Relaxed structures: NaAuF4

In NaAuF4, one Au atom in 4 was replaced by Mg, Zn or Sn. All runs used one cell of 24 atoms, in which the atoms and the lattice relaxed.

NaAuF4 (I4/mcm), relaxed in PBE (VASP):
{"group": "I4/mcm", "cell": {"a": 5.783, "c": 10.649}, "sites": [["Au", "4d", 0, 0.5, 0], ["F", "16l", 0.1706, 0.3294, 0.1294], ["Na", "4a", 0, 0, 0.25]]}

Mg substituting for Au in NaAuF4 (I4/mcm), 1 in 4, spin-polarized, relaxed in PBE (VASP):
{"group": "Cmmm", "cell": {"a": 7.925, "b": 10.774, "c": 7.966}, "sites": [["Au", "2b", 0, 0.5, 0], ["Au", "2c", 0, 0.5, 0.5], ["Au", "2d", 0, 0, 0.5], ["F", "8n", 0, 0.1266, 0.1741], ["F", "8n", 0, 0.3727, 0.3255], ["F", "8p", 0.1829, 0.3778, 0], ["F", "8q", 0.1749, 0.1278, 0.5], ["Mg", "2a", 0, 0, 0], ["Na", "8m", 0.25, 0.25, 0.2434]]}

Zn substituting for Au in NaAuF4 (I4/mcm), 1 in 4, spin-polarized, relaxed in PBE (VASP):
{"group": "Cmmm", "cell": {"a": 8.016, "b": 10.612, "c": 8.13}, "sites": [["Au", "2b", 0, 0.5, 0], ["Au", "2c", 0, 0.5, 0.5], ["Au", "2d", 0, 0, 0.5], ["F", "8n", 0, 0.1248, 0.1655], ["F", "8n", 0, 0.3708, 0.3279], ["F", "8p", 0.1788, 0.3744, 0], ["F", "8q", 0.1735, 0.1295, 0.5], ["Na", "8m", 0.25, 0.25, 0.2443], ["Zn", "2a", 0, 0, 0]]}

Sn substituting for Au in NaAuF4 (I4/mcm), 1 in 4, spin-polarized, relaxed in PBE (VASP):
{"group": "Amm2", "cell": {"a": 8.321, "b": 7.791, "c": 11.048}, "sites": [["Au", "2a", 0, 0, 0.2339], ["Au", "2a", 0, 0, 0.7379], ["Au", "2b", 0.5, 0, 0.3052], ["F", "4c", 0.1673, 0, 0.3593], ["F", "4c", 0.1709, 0, 0.1099], ["F", "4c", 0.3187, 0, 0.6049], ["F", "4c", 0.3302, 0, 0.8516], ["F", "4d", 0, 0.1736, 0.8661], ["F", "4d", 0, 0.1743, 0.6101], ["F", "4e", 0.5, 0.2008, 0.4286], ["F", "4e", 0.5, 0.2357, 0.1902], ["Na", "8f", 0.2385, 0.2479, 0.9891], ["Sn", "2b", 0.5, 0, 0.7239]]}
